Relaxed structures: PuMn2

In PuMn2, every Mn atom was replaced by Co, Ni or Pt. Each began in the structure of PuMn2, and the atoms and the lattice relaxed within its symmetry.

PuMn2 (Fd-3m), unstable to distortion according to a learned potential, relaxed in PBEsol (VASP):
{"group": "Fd-3m", "origin": 2, "cell": {"a": 6.76}, "sites": [["Mn", "16d", 0, 0, 0.5], ["Pu", "8a", 0.125, 0.125, 0.125]]}

PuMn2 (Fd-3m), unstable to distortion according to a learned potential, relaxed in r2SCAN (VASP):
{"group": "Fd-3m", "origin": 2, "cell": {"a": 6.802}, "sites": [["Mn", "16d", 0, 0, 0.5], ["Pu", "8a", 0.125, 0.125, 0.125]]}

PuCo2 (Fd-3m), spin-polarized, relaxed in PBEsol (VASP) (doubtful):
{"group": "Fd-3m", "origin": 2, "cell": {"a": 6.897}, "sites": [["Co", "16d", 0, 0, 0.5], ["Pu", "8a", 0.125, 0.125, 0.125]]}

PuNi2 (Fd-3m), spin-polarized, relaxed in PBEsol (VASP):
{"group": "Fd-3m", "origin": 2, "cell": {"a": 6.975}, "sites": [["Ni", "16d", 0, 0, 0.5], ["Pu", "8a", 0.125, 0.125, 0.125]]}

PuNi2 (Fd-3m), spin-polarized, relaxed in r2SCAN (VASP):
{"group": "Fd-3m", "origin": 2, "cell": {"a": 7.08}, "sites": [["Ni", "16d", 0, 0, 0.5], ["Pu", "8a", 0.125, 0.125, 0.125]]}
